Relaxed structures: AlB2N2As

In AlB2N2As, every Al atom was replaced by Ga or In. Each began in the structure of AlB2N2As, and the atoms and the lattice relaxed within its symmetry.

AlB2N2As (Fmm2), unstable to distortion according to a learned potential, relaxed in rev-vdW-DF2 (VASP):
{"group": "Fmm2", "cell": {"a": 6.059, "b": 9.582, "c": 4.932}, "sites": [["Al", "4a", 0, 0, 0.2292], ["As", "4a", 0, 0, 0.7033], ["B", "8c", 0, 0.1986, 0.8703], ["N", "8c", 0, 0.1953, 0.1634]]}

GaB2N2As (Fmm2), unstable to distortion according to a learned potential, relaxed in rev-vdW-DF2 (VASP):
{"group": "Fmm2", "cell": {"a": 6.206, "b": 9.503, "c": 5.04}, "sites": [["As", "4a", 0, 0, 0.7109], ["B", "8c", 0, 0.1984, 0.8625], ["Ga", "4a", 0, 0, 0.2596], ["N", "8c", 0, 0.1976, 0.1522]]}

InB2N2As (Fmm2), unstable to distortion according to a learned potential, relaxed in rev-vdW-DF2 (VASP):
{"group": "Fmm2", "cell": {"a": 6.224, "b": 10.258, "c": 5.106}, "sites": [["As", "4a", 0, 0, 0.7372], ["B", "8c", 0, 0.2031, 0.8609], ["In", "4a", 0, 0, 0.2557], ["N", "8c", 0, 0.2112, 0.1426]]}

GaB2N2As (Fmm2), held on the lattice of AlB2N2As, relaxed in r2SCAN+rVV10 (VASP):
{"group": "Fmm2", "cell": {"a": 6.09, "b": 9.531, "c": 4.901}, "sites": [["As", "4a", 0, 0, 0.7105], ["B", "8c", 0, 0.1977, 0.8624], ["Ga", "4a", 0, 0, 0.2538], ["N", "8c", 0, 0.1968, 0.1554]]}

GaB2N2As (Fmm2), held on the lattice of AlB2N2As, relaxed in rev-vdW-DF2 (VASP):
{"group": "Fmm2", "cell": {"a": 6.06, "b": 9.582, "c": 4.932}, "sites": [["As", "4a", 0, 0, 0.7118], ["B", "8c", 0, 0.1981, 0.8624], ["Ga", "4a", 0, 0, 0.2544], ["N", "8c", 0, 0.1975, 0.1545]]}
